Hf6CNO (P312)

This crystal was derived from Hf6N2O (P-31m) by replacing 50% of the N by C in an ordered pattern.

Structure relaxed by r2SCAN in our DFT code. Relaxed separately: the hybrid HSE06 (our DFT code), PBEsol (our DFT code) and the machine-learned potential MACE-MPA-0.

Computing times, on virtual CPUs of a shared AMD EPYC server
Method | k-points | One run
r2SCAN (our DFT code) | 7×7×6 | 97 s on 1 CPU
PBEsol (our DFT code) | 7×7×6 | 48 s on 1 CPU
MS-B86bl (VASP) | 7×7×6 | not given
r2SCAN (our DFT code, second run) | 7×7×6 | 63 s on 1 CPU
HISS (our DFT code) | 7×7×6 | 81 s on 8 CPUs
HSE06 (our DFT code) | 7×7×6 | 1.7 min on 8 CPUs
MACE-MPA-0 | n/a | under 1 s on 1 CPU
One run is the wall time to compute the 9-atom cell from scratch, at fixed geometry with those k-points, plus any analysis of its bands, orbitals and charges, which differs between methods.

The formation energy's elemental references include diamond-cubic C. HSE06 tends to make a metal's bands too wide and its moments too large, so a GGA is often nearer to measurement. The density of states is a broadened average over interpolated bands, and can be 20% or more from the value at the Fermi level itself.

Property | r2SCAN | HSE06 | PBEsol | MACE-MPA-0
Formation energy (eV/atom) | −1.308 | −1.227 | −1.269 | −1.275
Volume per atom (Å³) | 15.54 | 15.61 | 15.21 | 15.61
Bulk modulus (GPa) | n/a | n/a | 183 | 190
Density of states within 0.4 eV of E_F (states/eV per atom) | 0.64 | 0.51 | 0.68 | n/a
Shear modulus (GPa) | n/a | n/a | 102 | 91
Debye temperature from elasticity (K) | n/a | n/a | 367 | 350

It has no band gap in r2SCAN, and the states at the Fermi level are mainly Hf d. It has none in HISS or HSE06 either.

At 0 K, r2SCAN finds no imaginary vibration at the zone centre.

The crystal is trigonal, P312 (No. 149), with a = 5.608 Å, c = 5.136 Å. Its sites are C 1d (1/3, 2/3, 1/2); N 1f (2/3, 1/3, 1/2); O 1a (0, 0, 0); Hf 6l (0.3359, 0.0017, 0.255).